Computed properties of Zn3Se2Te (P-3m1)

Zn3Se2Te was built from Mg3Se2Te (P-3m1; itself made from MgSe by substitution) by replacing Mg by Zn.

How was it computed?
Structure relaxed by PBEsol in the program VASP. Also run on that structure: r2SCAN+D3(BJ) (GPAW). Relaxed separately: the machine-learned potential PET-OMat-S and PBE (GPAW).

Computing times, on virtual CPUs of a shared server
Method | k-points | One run
PBEsol (VASP) | 11×11×4 | not given
PBE (GPAW) | 11×11×4 | 3.5 min on 2 CPUs
r2SCAN+D3(BJ) (GPAW) | 11×11×4 | 4.8 min on 4 CPUs
HSEsol (VASP) | 6×6×2 | not given
PET-OMat-S | n/a | under 1 s on 1 CPU
One run is the wall time to compute the 6-atom cell from scratch, at fixed geometry with those k-points, plus any analysis of its bands, orbitals and charges, which differs between methods.

A machine-learned potential finds that this structure, once disturbed, distorts and gains at least 149 meV per atom. The density of states is a broadened average over interpolated bands, and can be 20% or more from the value at the Fermi level itself.

Where are the atoms?
The crystal is trigonal (P-3m1). Its primitive cell in POSCAR format:
Zn3Se2Te
1.0
3.7865 0 0
-1.8933 3.2792 0
0 0 9.5454
Zn Se Te
3 2 1
Direct
0 0 0
0.6667 0.3333 0.6884
0.3333 0.6667 0.3116
0.3333 0.6667 0.8404
0.6667 0.3333 0.1596
0 0 0.5

What does the calculation predict?
Formation energy (eV/atom): PBEsol gives −0.320, PET-OMat-S gives −0.315, PBE gives −0.321
Volume per atom (Å³): PBEsol gives 19.75, PET-OMat-S gives 20.98, PBE gives 20.78
Bulk modulus (GPa): PBEsol gives 76
Density of states at E_F (states/eV per atom): PBEsol gives 0.26, r2SCAN+D3(BJ) gives 0.19, PBE gives 0.26
Shear modulus (GPa): PBEsol gives 34
Highest phonon at Γ (cm⁻¹): PET-OMat-S gives 158

It has no band gap in PBEsol.

What is known of its stability?
At 0 K, PBEsol in the program GPAW finds no imaginary vibration at the zone centre, though PET-OMat-S finds it unstable, with imaginary vibration at the zone centre (down to 51i cm⁻¹).